Crystal record: Sr6N2PSb (P4/mmm)

This crystal was built from Ca6N2PAs (P4/mmm; itself made from Ca3NP by substitution) by replacing As by Sb, then replacing Ca by Sr.

PBEsol: plane-wave DFT (VASP), gave the structure
HSE06@PBE: hybrid DFT (GPAW), at the PBEsol geometry
PET-OMat-S: machine-learned potential, relaxed for itself

Computing times, on virtual CPUs of a shared server
Method | k-points | One run
PBEsol (VASP) | 5×5×3 | not given
HSE06@PBE (GPAW) | 3×3×2 | 4.2 min on 4 CPUs
PET-OMat-S | n/a | 1.1 s on 1 CPU
One run is the wall time to compute the 10-atom cell from scratch, at fixed geometry with those k-points, plus any analysis of its bands, orbitals and charges, which differs between methods.

A machine-learned potential finds that this structure, once disturbed, distorts and gains at least 14 meV per atom. The formation energy's elemental references include orthorhombic P.

The crystal is tetragonal (P4/mmm). Its primitive cell in POSCAR format:
Sr6N2PSb
1.0
5.0788 0 0
0 5.0788 0
0 0 10.1555
N P Sr Sb
2 1 6 1
Direct
0.5 0.5 0.2474
0.5 0.5 0.7526
0 0 0
0 0.5 0.2432
0.5 0 0.2432
0.5 0.5 0
0 0.5 0.7568
0.5 0 0.7568
0.5 0.5 0.5
0 0 0.5

At 0 K, PBEsol finds no imaginary vibration at the zone centre, though PET-OMat-S finds it unstable, with imaginary vibration in a supercell of 40 atoms (down to 44i cm⁻¹).

Property | Method and value
Band gap (eV) | PBEsol gives 0.25, HSE06@PBE gives 1.32
Formation energy (eV/atom) | PBEsol gives −0.924, PET-OMat-S gives −0.872
Volume per atom (Å³) | PBEsol gives 26.20, PET-OMat-S gives 27.36
Bulk modulus (GPa) | PBEsol gives 52, PET-OMat-S gives 47

The PBEsol gap is so narrow that the bands may be crossed or inverted. mBJ in the program VASP has no result, as it failed a test of convergence.